Relaxed structures: Ga4PAsSb2

One point defect at a time was put into Ga4PAsSb2: Ga-on-P antisite; As-on-Ga antisite (next to 2 P and 2 Sb); Sb vacancy. The perfect cell has 32 atoms. Its lattice was held, and the atoms relaxed.

Ga4PAsSb2 (Pmm2), relaxed in r2SCAN:
{"group": "Pmm2", "cell": {"a": 4.134, "b": 8.271, "c": 5.845}, "sites": [["As", "1a", 0, 0, 0.2496], ["Ga", "1c", 0.5, 0, 0.4862], ["Ga", "1d", 0.5, 0.5, 0.4709], ["Ga", "2g", 0, 0.2574, 0.0216], ["P", "1b", 0, 0.5, 0.2502], ["Sb", "2h", 0.5, 0.2536, 0.75]]}

Ga4PAsSb2 (Pmm2), relaxed in PBEsol:
{"group": "Pmm2", "cell": {"a": 4.122, "b": 8.254, "c": 5.83}, "sites": [["As", "1a", 0, 0, 0.2492], ["Ga", "1c", 0.5, 0, 0.4862], ["Ga", "1d", 0.5, 0.5, 0.4701], ["Ga", "2g", 0, 0.2577, 0.0223], ["P", "1b", 0, 0.5, 0.2503], ["Sb", "2h", 0.5, 0.2538, 0.7498]]}

Ga4PAsSb2 (Pmm2), relaxed in r2SCAN+D3(BJ):
{"group": "Pmm2", "cell": {"a": 4.11, "b": 8.236, "c": 5.818}, "sites": [["As", "1a", 0, 0, 0.2494], ["Ga", "1c", 0.5, 0, 0.4861], ["Ga", "1d", 0.5, 0.5, 0.4707], ["Ga", "2g", 0, 0.2574, 0.0219], ["P", "1b", 0, 0.5, 0.2502], ["Sb", "2h", 0.5, 0.2536, 0.7498]]}

A neutral Ga-on-P antisite in Ga4PAsSb2 (Pmm2), 32-atom cell, spin-polarized, relaxed in r2SCAN:
{"group": "Fmm2", "cell": {"a": 16.537, "b": 16.542, "c": 11.69}, "sites": [["As", "8b", 0.25, 0.25, 0.1253], ["As", "8c", 0, 0.2431, 0.6247], ["Ga", "4a", 0, 0, 0.1245], ["Ga", "8c", 0, 0.1178, 0.7425], ["Ga", "8c", 0, 0.1291, 0.2311], ["Ga", "8d", 0.1214, 0, 0.5116], ["Ga", "8d", 0.1323, 0, 0.0231], ["Ga", "16e", 0.1253, 0.2492, 0.5068], ["Ga", "16e", 0.249, 0.1215, 0.7391], ["P", "4a", 0, 0, 0.6249], ["P", "8d", 0.2432, 0, 0.6251], ["Sb", "16e", 0.1239, 0.1236, 0.3717], ["Sb", "16e", 0.1255, 0.122, 0.8784]]}

A neutral Ga-on-P antisite in Ga4PAsSb2 (Pmm2), 32-atom cell, spin-polarized, relaxed in PBEsol:
{"group": "Fmm2", "cell": {"a": 16.488, "b": 16.507, "c": 11.66}, "sites": [["As", "8b", 0.25, 0.25, 0.1255], ["As", "8c", 0, 0.2427, 0.1247], ["Ga", "4a", 0, 0, 0.6244], ["Ga", "8c", 0, 0.1174, 0.2427], ["Ga", "8c", 0, 0.1292, 0.7306], ["Ga", "8d", 0.1212, 0, 0.0116], ["Ga", "8d", 0.1325, 0, 0.5239], ["Ga", "16e", 0.1253, 0.2491, 0.0066], ["Ga", "16e", 0.2489, 0.1214, 0.2389], ["P", "4a", 0, 0, 0.1248], ["P", "8d", 0.2428, 0, 0.1251], ["Sb", "16e", 0.1238, 0.1235, 0.8715], ["Sb", "16e", 0.1255, 0.1216, 0.3787]]}

A neutral Ga-on-P antisite in Ga4PAsSb2 (Pmm2), 32-atom cell, spin-polarized, relaxed in r2SCAN+D3(BJ):
{"group": "Fmm2", "cell": {"a": 16.441, "b": 16.473, "c": 11.636}, "sites": [["As", "8b", 0.25, 0.25, 0.1254], ["As", "8c", 0, 0.2429, 0.1248], ["Ga", "4a", 0, 0, 0.6245], ["Ga", "8c", 0, 0.1177, 0.2426], ["Ga", "8c", 0, 0.1291, 0.7307], ["Ga", "8d", 0.1213, 0, 0.0114], ["Ga", "8d", 0.1323, 0, 0.5234], ["Ga", "16e", 0.1253, 0.2491, 0.0068], ["Ga", "16e", 0.249, 0.1215, 0.2389], ["P", "4a", 0, 0, 0.1249], ["P", "8d", 0.243, 0, 0.1251], ["Sb", "16e", 0.1238, 0.1236, 0.8716], ["Sb", "16e", 0.1255, 0.1219, 0.3786]]}

A neutral As-on-Ga antisite (next to 2 P and 2 Sb) in Ga4PAsSb2 (Pmm2), 32-atom cell, relaxed in r2SCAN:
{"group": "Fmm2", "cell": {"a": 16.537, "b": 16.542, "c": 11.69}, "sites": [["As", "4a", 0, 0, 0.9029], ["As", "16e", 0.1247, 0.2486, 0.5008], ["Ga", "4a", 0, 0, 0.3865], ["Ga", "8b", 0.25, 0.25, 0.3831], ["Ga", "8c", 0, 0.2484, 0.3818], ["Ga", "8d", 0.2395, 0, 0.3894], ["Ga", "16e", 0.1257, 0.1198, 0.6154], ["Ga", "16e", 0.1279, 0.1207, 0.1108], ["P", "8d", 0.1195, 0, 0.5003], ["P", "8d", 0.142, 0, 0.9985], ["Sb", "8c", 0, 0.122, 0.7519], ["Sb", "8c", 0, 0.1226, 0.2436], ["Sb", "16e", 0.2494, 0.1234, 0.2513]]}

A neutral As-on-Ga antisite (next to 2 P and 2 Sb) in Ga4PAsSb2 (Pmm2), 32-atom cell, relaxed in PBEsol:
{"group": "Fmm2", "cell": {"a": 16.488, "b": 16.507, "c": 11.66}, "sites": [["As", "4a", 0, 0, 0.6539], ["As", "16e", 0.1246, 0.2485, 0.2511], ["Ga", "4a", 0, 0, 0.1365], ["Ga", "8b", 0.25, 0.25, 0.1332], ["Ga", "8c", 0, 0.2483, 0.1318], ["Ga", "8d", 0.2392, 0, 0.1396], ["Ga", "16e", 0.1256, 0.1196, 0.3656], ["Ga", "16e", 0.1278, 0.1205, 0.8603], ["P", "8d", 0.1194, 0, 0.2505], ["P", "8d", 0.1412, 0, 0.7475], ["Sb", "8c", 0, 0.1219, 0.5023], ["Sb", "8c", 0, 0.1225, 0.9935], ["Sb", "16e", 0.2492, 0.1233, 0.0012]]}

A neutral As-on-Ga antisite (next to 2 P and 2 Sb) in Ga4PAsSb2 (Pmm2), 32-atom cell, relaxed in r2SCAN+D3(BJ):
{"group": "Fmm2", "cell": {"a": 16.441, "b": 16.473, "c": 11.636}, "sites": [["As", "4a", 0, 0, 0.6542], ["As", "16e", 0.1245, 0.2485, 0.251], ["Ga", "4a", 0, 0, 0.1363], ["Ga", "8b", 0.25, 0.25, 0.1333], ["Ga", "8c", 0, 0.2482, 0.1316], ["Ga", "8d", 0.239, 0, 0.1391], ["Ga", "16e", 0.1255, 0.1197, 0.3656], ["Ga", "16e", 0.128, 0.1207, 0.8602], ["P", "8d", 0.1192, 0, 0.2505], ["P", "8d", 0.1424, 0, 0.7481], ["Sb", "8c", 0, 0.1218, 0.5026], ["Sb", "8c", 0, 0.1225, 0.9932], ["Sb", "16e", 0.2493, 0.1235, 0.0013]]}

A neutral Sb vacancy in Ga4PAsSb2 (Pmm2), 32-atom cell, relaxed in r2SCAN:
31
Lattice="8.2683 0 5.8452 -8.2683 0 5.8452 0 -8.2712 5.8452" pbc="T T T"
As -0.03 -0.005 1.534
Ga -2.067 -0.188 2.954
Sb -2.067 -2.495 4.32
Sb 2.071 -2.1 4.383
Ga -4.093 -2.182 5.986
Ga -0.041 -2.182 5.986
Ga 4.184 -2.089 5.987
Ga -0.674 -6.142 6.085
P 4.126 -4.176 7.233
P -4.096 -4.134 7.385
P -0.038 -4.134 7.385
As 4.164 -0.005 7.379
Ga 6.201 -4.787 8.502
Ga -6.243 -4.182 8.581
Ga 2.109 -4.182 8.581
Ga 2.118 -8.227 8.677
Ga -2.067 -3.945 8.722
Sb -2.067 -6.177 10.229
Sb 2.063 -2.1 10.228
Sb -2.067 -1.682 10.167
Sb -6.608 -6.171 10.291
Sb 2.474 -6.171 10.291
Ga -4.325 -6.147 11.698
Ga 0.191 -6.147 11.698
Ga -0.05 -2.089 11.832
Ga 4.808 -6.142 11.93
As -4.134 -8.243 13.071
As 0 -8.243 13.071
P 0.008 -4.176 13.078
Ga -2.067 -7.572 14.399
Ga 2.016 -8.227 14.522

A neutral Sb vacancy in Ga4PAsSb2 (Pmm2), 32-atom cell, relaxed in PBEsol:
31
Lattice="8.244 0 5.8298 -8.244 0 5.8298 0 -8.2535 5.8298" pbc="T T T"
Ga -2.061 -0.189 2.94
Sb -2.061 -2.497 4.302
Sb 2.065 -2.098 4.371
Ga -0.685 -6.124 6.044
Ga -4.078 -2.177 5.973
Ga -0.044 -2.177 5.973
Ga 4.176 -2.09 5.973
P 4.121 -4.168 7.222
As -0.029 -8.251 7.348
P -4.084 -4.132 7.359
P -0.038 -4.132 7.359
Ga 6.183 -4.786 8.501
Ga -6.222 -4.177 8.554
Ga 2.1 -4.177 8.554
Ga 2.11 -8.206 8.656
Ga -2.061 -3.936 8.694
Sb -2.061 -1.668 10.131
Sb -2.061 -6.164 10.202
Sb 2.057 -2.098 10.201
Sb -6.598 -6.155 10.271
Sb 2.476 -6.155 10.271
Ga -4.313 -6.134 11.674
Ga 0.191 -6.134 11.674
Ga -0.054 -2.09 11.803
Ga 4.807 -6.124 11.874
As -4.114 -8.227 13.046
As -0.008 -8.227 13.046
P 0.001 -4.168 13.052
As 4.151 -8.251 13.177
Ga -2.061 -7.539 14.391
Ga 2.012 -8.206 14.486

A neutral Sb vacancy in Ga4PAsSb2 (Pmm2), 32-atom cell, relaxed in r2SCAN+D3(BJ):
31
Lattice="8.2206 0 5.8179 -8.2206 0 5.8179 0 -8.2364 5.8179" pbc="T T T"
As -0.029 0 1.525
Ga -2.055 -0.191 2.943
Sb -2.055 -2.493 4.297
Sb 2.059 -2.091 4.362
Ga -0.679 -6.116 6.048
Ga -4.069 -2.174 5.961
Ga -0.041 -2.174 5.961
Ga 4.161 -2.079 5.962
P 4.107 -4.158 7.199
As 4.14 0 7.343
P -4.073 -4.121 7.35
P -0.037 -4.121 7.35
Ga 6.165 -4.774 8.47
Ga -6.209 -4.165 8.54
Ga 2.098 -4.165 8.54
Ga 2.108 -8.192 8.636
Ga -2.055 -3.924 8.683
Sb -2.055 -1.665 10.116
Sb -2.055 -6.15 10.181
Sb -6.581 -6.145 10.244
Sb 2.471 -6.145 10.244
Sb 2.051 -2.091 10.18
Ga -4.304 -6.122 11.642
Ga 0.194 -6.122 11.642
Ga -0.051 -2.079 11.78
Ga 4.789 -6.116 11.866
As -4.105 -8.21 13.01
As -0.005 -8.21 13.01
P 0.003 -4.158 13.017
Ga -2.055 -7.53 14.343
Ga 2.002 -8.192 14.454
